Hf3VC4 (Pmmm)

This crystal was derived from Hf3TaC4 (Pmmm; itself made from HfC by substitution) by replacing Ta by V.

Method
We optimised the atoms and lattice with plane-wave r2SCAN in our DFT code, keeping the symmetry. For comparison we relaxed it with PBEsol (our DFT code).

Computing times, on virtual CPUs of a shared AMD EPYC server
Method | k-points | One run
r2SCAN (our DFT code) | 12×8×6 | 88 s on 1 CPU
PBEsol (our DFT code) | 12×8×6 | 45 s on 1 CPU
r2SCAN-L (VASP) | 12×8×6 | not given
LAK (VASP) | 12×8×6 | not given
HSE06 (our DFT code) | 10×7×5 | 40 s on 6 CPUs
PBEsol+DMFT (w2dynamics) | 12×8×6 | not given
One run is the wall time to compute the 8-atom cell from scratch, at fixed geometry with those k-points, plus any analysis of its bands, orbitals and charges, which differs between methods. DMFT's k-points and times are for primitive cells, which can have fewer atoms, and one run covers its bands and all the iterations of its loop.

The formation energy's elemental references include diamond-cubic C. The resistivity is only the part that phonons cause in a perfect, ordered crystal, by the Boltzmann equation with harmonic phonons and no thermal expansion. In tests, half of 74 compounds measured 1.1 to 2 times r2SCAN's value, or 1.2 to 2.1 times PBEsol's, in part from their defects. A quarter measured more, carbides often several times as much, and a few about a third less than was computed. Spin-orbit coupling is left out, and can matter with Hf: in tests with Ta, W, Re, Ir and Pt, leaving it out put the resistivity 4 to 36% low. With a mean free path under about 3 nm a real metal's resistivity begins to saturate. That is left out, and may be why PBEsol puts titanium's and vanadium's about 25% high. The mean over directions is the inverse of the mean conductivity, and is near a polycrystal's value.

Structure
The crystal is orthorhombic, Pmmm (No. 47), with a = 3.202 Å, b = 4.538 Å, c = 6.404 Å. Its sites are C 1e (0, 1/2, 0), 2s (1/2, 0, 0.265), 1g (0, 1/2, 1/2); Hf 1a (0, 0, 0), 2t (1/2, 1/2, 0.255); V 1c (0, 0, 1/2).

Properties
Method | Formation energy (eV/atom) | Volume per atom (Å³) | Resistivity from phonons at 300 K (mean over directions), in μΩ cm | Bulk modulus (GPa)
r2SCAN | −0.899 | 11.63 | n/a | n/a
PBEsol | −0.785 | 11.39 | 60.6 | 258

It has no band gap in r2SCAN, and the states at the Fermi level are mainly V d, C p and Hf d. It has none in HSE06 either. Dynamical mean-field theory (PBEsol+DMFT in w2dynamics; U = 4.9 eV and J = 0.64 eV on V d) describes the paramagnet at 600 K. Such results depend on U and J. The paramagnet is a Fermi liquid. It has a mass enhancement of 1.1 and no large unscreened d moment.

Stability
At 0 K, r2SCAN finds an imaginary vibration in a supercell of 192 atoms, which may only come from too few k-points, though PBEsol finds no imaginary vibration in a supercell of 192 atoms.